Trigonal BiAsSTe2 from first principles

BiAsSTe2 was built from BiSbSTe2 (R3m; itself made from Bi2Te3 by substitution) by replacing Sb by As.

We optimised the atoms and lattice with plane-wave r2SCAN+D3(BJ) in our DFT code, keeping the symmetry. For comparison we relaxed it with PBE+D3(BJ) (our DFT code).

Computing times, on virtual CPUs of a shared Intel Xeon (Granite Rapids) server
Method | k-points | One run
r2SCAN+D3(BJ) (our DFT code) | 9×9×9 | 3.9 min on 6 CPUs
r2SCAN+D3(BJ) (VASP) | 9×9×9 | not given
PBE+D3(BJ) (our DFT code) | 9×9×9 | 4.2 min on 4 CPUs
One run is the wall time to compute the 10-atom cell from scratch, at fixed geometry with those k-points, plus any analysis of its bands, orbitals and charges, which differs between methods.

A machine-learned potential finds that this structure, once disturbed, distorts and gains at least 47 meV per atom. The formation energy's elemental references include the S8 molecule.

The crystal is trigonal (R3m). Its primitive cell in POSCAR format:
BiAsSTe2
1.0
2.0362 3.5269 0
-2.0362 3.5269 0
0 -2.3512 19.4657
S As Te Bi
2 2 4 2
Direct
0.8828 0.8828 0.6484
0.5045 0.5045 0.5135
0.8119 0.8119 0.4356
0.1962 0.1962 0.5887
0.5945 0.5945 0.7834
0.9978 0.9978 0.9933
0.1184 0.1184 0.3552
0.4 0.4 0.2
0.7012 0.7012 0.1035
0.2928 0.2928 0.8784

Bi has 6 Te at 2.99 to 3.25 Å.

Property | r2SCAN+D3(BJ) | PBE+D3(BJ)
Formation energy (eV/atom) | −0.081 | −0.107
Volume per atom (Å³) | 27.96 | 26.90

It has no band gap in r2SCAN+D3(BJ).